Relaxed structures: Rh2NiZn3

Films of Rh2NiZn3 with (10-10) faces were cut to different thicknesses. Each has the bulk's composition, and bare surfaces. Indices refer to the conventional cell of the ordered crystal (P-3m1). On the cubic axes of the simpler crystal in which Ni and Rh aren't told apart, (10-10) is of the type {211}. The in-plane lattice was held at the bulk's, and all atoms relaxed.

Rh2NiZn3 (P-3m1), relaxed in PBEsol:
{"group": "P-3m1", "cell": {"a": 4.15, "c": 10.163}, "sites": [["Ni", "2d", "1/3", "2/3", 0.1646], ["Rh", "1a", 0, 0, 0], ["Rh", "1b", 0, 0, 0.5], ["Rh", "2d", "1/3", "2/3", 0.6709], ["Zn", "2c", 0, 0, 0.2468], ["Zn", "2d", "1/3", "2/3", 0.4134], ["Zn", "2d", "1/3", "2/3", 0.9177]]}

Rh2NiZn3 (P-3m1), relaxed in r2SCAN+rVV10:
{"group": "P-3m1", "cell": {"a": 4.15, "c": 10.162}, "sites": [["Ni", "2d", "1/3", "2/3", 0.1647], ["Rh", "1a", 0, 0, 0], ["Rh", "1b", 0, 0, 0.5], ["Rh", "2d", "1/3", "2/3", 0.6715], ["Zn", "2c", 0, 0, 0.2467], ["Zn", "2d", "1/3", "2/3", 0.4135], ["Zn", "2d", "1/3", "2/3", 0.918]]}

The (10-10) surface of Rh2NiZn3 (P-3m1), 3.6 Å film, relaxed in r2SCAN:
12
Lattice="4.1652 0 0 0 10.2004 0 0 0 15.3962" pbc="T T F"
Zn 0 4.289 6.411
Zn 0 9.41 6.352
Rh 0 6.847 6.721
Ni 0 1.586 6.825
Zn 2.083 2.557 7.495
Rh 2.083 0 7.698
Rh 2.083 5.1 7.698
Zn 2.083 7.643 7.901
Ni 0 8.615 8.571
Rh 0 3.354 8.675
Zn 0 0.791 9.044
Zn 0 5.911 8.985

The (10-10) surface of Rh2NiZn3 (P-3m1), 3.6 Å film, relaxed in PBEsol:
12
Lattice="4.1502 0 0 0 10.163 0 0 0 15.3962" pbc="T T F"
Zn 0 9.348 6.336
Zn 0 4.283 6.372
Ni 0 1.545 6.83
Rh 0 6.81 6.773
Zn 2.075 2.548 7.444
Rh 2.075 0 7.698
Rh 2.075 5.082 7.698
Zn 2.075 7.615 7.952
Rh 0 3.353 8.624
Ni 0 8.618 8.566
Zn 0 5.88 9.025
Zn 0 0.815 9.06

The (10-10) surface of Rh2NiZn3 (P-3m1), 3.6 Å film, relaxed in r2SCAN+rVV10:
12
Lattice="4.1496 0 0 0 10.1618 0 0 0 15.3962" pbc="T T F"
Zn 0 9.366 6.349
Zn 0 4.262 6.402
Rh 0 6.813 6.724
Ni 0 1.575 6.825
Zn 2.075 2.549 7.483
Rh 2.075 0 7.698
Rh 2.075 5.081 7.698
Zn 2.075 7.612 7.913
Ni 0 8.587 8.571
Rh 0 3.349 8.672
Zn 0 0.796 9.047
Zn 0 5.9 8.994

The (10-10) surface of Rh2NiZn3 (P-3m1), 7.2 Å film, relaxed in r2SCAN:
24
Lattice="4.1652 0 0 0 10.2004 0 0 0 18.9904" pbc="T T F"
Zn 0 4.218 6.511
Zn 0 9.332 6.646
Rh 0 6.824 6.724
Ni 0 1.627 6.875
Zn 2.083 2.74 7.427
Rh 2.083 0.211 7.596
Rh 2.083 5.248 7.589
Zn 2.083 7.858 7.674
Rh 0 3.294 8.871
Zn 0 5.892 9.022
Ni 0 8.404 9.021
Zn 0 0.729 9.064
Zn 2.083 9.472 9.926
Ni 2.083 1.797 9.97
Zn 2.083 4.308 9.968
Rh 2.083 6.906 10.119
Zn 0 2.342 11.316
Rh 0 4.952 11.401
Rh 0 9.99 11.394
Zn 0 7.46 11.563
Ni 2.083 8.574 12.116
Zn 2.083 0.868 12.344
Rh 2.083 3.377 12.267
Zn 2.083 5.982 12.479

The (10-10) surface of Rh2NiZn3 (P-3m1), 7.2 Å film, relaxed in PBEsol:
24
Lattice="4.1502 0 0 0 10.163 0 0 0 18.9904" pbc="T T F"
Zn 0 4.208 6.524
Zn 0 9.299 6.669
Rh 0 6.795 6.779
Ni 0 1.619 6.899
Zn 2.075 2.77 7.409
Rh 2.075 0.256 7.586
Rh 2.075 5.274 7.57
Zn 2.075 7.874 7.679
Rh 0 3.272 8.878
Ni 0 8.353 9.046
Zn 0 0.709 9.082
Zn 0 5.85 9.057
Ni 2.075 1.81 9.945
Zn 2.075 4.313 9.933
Zn 2.075 9.454 9.909
Rh 2.075 6.891 10.112
Zn 0 2.289 11.312
Rh 0 4.89 11.42
Rh 0 9.907 11.404
Zn 0 7.393 11.581
Ni 2.075 8.544 12.092
Rh 2.075 3.368 12.211
Zn 2.075 0.864 12.322
Zn 2.075 5.955 12.467

The (10-10) surface of Rh2NiZn3 (P-3m1), 7.2 Å film, relaxed in r2SCAN+rVV10:
24
Lattice="4.1496 0 0 0 10.1618 0 0 0 18.9904" pbc="T T F"
Zn 0 4.194 6.508
Zn 0 9.292 6.642
Rh 0 6.789 6.716
Ni 0 1.617 6.87
Zn 2.075 2.721 7.44
Rh 2.075 0.2 7.605
Rh 2.075 5.221 7.601
Zn 2.075 7.819 7.681
Rh 0 3.284 8.871
Zn 0 5.875 9.017
Ni 0 8.377 9.017
Zn 0 0.729 9.06
Zn 2.075 9.433 9.931
Ni 2.075 1.785 9.974
Zn 2.075 4.287 9.973
Rh 2.075 6.877 10.119
Zn 0 2.343 11.31
Rh 0 4.941 11.389
Rh 0 9.962 11.385
Zn 0 7.441 11.551
Ni 2.075 8.545 12.121
Zn 2.075 0.87 12.348
Rh 2.075 3.373 12.274
Zn 2.075 5.968 12.483

The (10-10) surface of Rh2NiZn3 (P-3m1), 10.8 Å film, relaxed in r2SCAN:
36
Lattice="4.1652 0 0 0 10.2004 0 0 0 22.5846" pbc="T T F"
Zn 0 4.237 6.477
Rh 0 6.842 6.62
Zn 0 9.367 6.588
Ni 0 1.663 6.784
Zn 2.083 2.666 7.505
Rh 2.083 5.191 7.621
Rh 2.083 0.121 7.666
Zn 2.083 7.793 7.667
Rh 0 3.354 8.846
Zn 0 5.969 8.923
Ni 0 8.499 8.946
Zn 0 0.815 8.968
Zn 2.083 4.251 10.047
Ni 2.083 1.727 10.069
Rh 2.083 6.876 10.119
Zn 2.083 9.394 10.07
Rh 0 0 11.292
Zn 0 2.525 11.251
Rh 0 5.1 11.292
Zn 0 7.675 11.333
Zn 2.083 0.806 12.515
Rh 2.083 3.324 12.465
Zn 2.083 5.95 12.538
Ni 2.083 8.474 12.516
Ni 0 1.702 13.639
Zn 0 9.386 13.617
Zn 0 4.231 13.662
Rh 0 6.846 13.738
Zn 2.083 2.407 14.918
Rh 2.083 10.079 14.918
Rh 2.083 5.009 14.964
Zn 2.083 7.534 15.08
Ni 0 8.538 15.801
Zn 0 0.833 15.996
Rh 0 3.359 15.964
Zn 0 5.963 16.108

The (10-10) surface of Rh2NiZn3 (P-3m1), 10.8 Å film, relaxed in PBEsol:
36
Lattice="4.1502 0 0 0 10.163 0 0 0 22.5846" pbc="T T F"
Zn 0 4.216 6.479
Rh 0 6.8 6.65
Zn 0 9.321 6.6
Ni 0 1.643 6.804
Zn 2.075 2.672 7.499
Rh 2.075 5.188 7.627
Rh 2.075 0.14 7.67
Zn 2.075 7.78 7.677
Rh 0 3.346 8.849
Zn 0 5.945 8.94
Zn 0 0.81 8.981
Ni 0 8.464 8.958
Zn 2.075 4.235 10.044
Ni 2.075 1.722 10.071
Rh 2.075 6.847 10.127
Zn 2.075 9.361 10.069
Zn 0 2.516 11.247
Rh 0 0 11.292
Rh 0 5.082 11.292
Zn 0 7.647 11.338
Zn 2.075 0.802 12.515
Rh 2.075 3.316 12.458
Zn 2.075 5.928 12.54
Ni 2.075 8.441 12.514
Ni 0 1.699 13.627
Zn 0 4.218 13.645
Zn 0 9.353 13.604
Rh 0 6.817 13.736
Zn 2.075 2.383 14.908
Rh 2.075 10.023 14.915
Rh 2.075 4.975 14.958
Zn 2.075 7.491 15.085
Ni 0 8.52 15.781
Rh 0 3.363 15.935
Zn 0 0.842 15.985
Zn 0 5.947 16.105

The (10-10) surface of Rh2NiZn3 (P-3m1), 10.8 Å film, relaxed in r2SCAN+rVV10:
36
Lattice="4.1496 0 0 0 10.1618 0 0 0 22.5846" pbc="T T F"
Zn 0 4.208 6.482
Rh 0 6.804 6.628
Zn 0 9.323 6.593
Ni 0 1.649 6.789
Zn 2.075 2.651 7.519
Rh 2.075 5.168 7.632
Rh 2.075 0.116 7.678
Zn 2.075 7.759 7.678
Rh 0 3.342 8.855
Zn 0 5.946 8.93
Zn 0 0.811 8.974
Ni 0 8.467 8.952
Ni 2.075 1.719 10.074
Zn 2.075 4.233 10.051
Rh 2.075 6.848 10.122
Zn 2.075 9.357 10.075
Rh 0 0 11.292
Zn 0 2.515 11.252
Rh 0 5.081 11.292
Zn 0 7.647 11.332
Zn 2.075 0.805 12.51
Rh 2.075 3.314 12.462
Zn 2.075 5.929 12.534
Ni 2.075 8.443 12.511
Ni 0 1.695 13.633
Zn 0 9.351 13.61
Zn 0 4.215 13.655
Rh 0 6.82 13.729
Zn 2.075 2.402 14.907
Rh 2.075 10.046 14.906
Rh 2.075 4.994 14.953
Zn 2.075 7.511 15.066
Ni 0 8.513 15.795
Zn 0 0.838 15.992
Rh 0 3.358 15.956
Zn 0 5.953 16.102
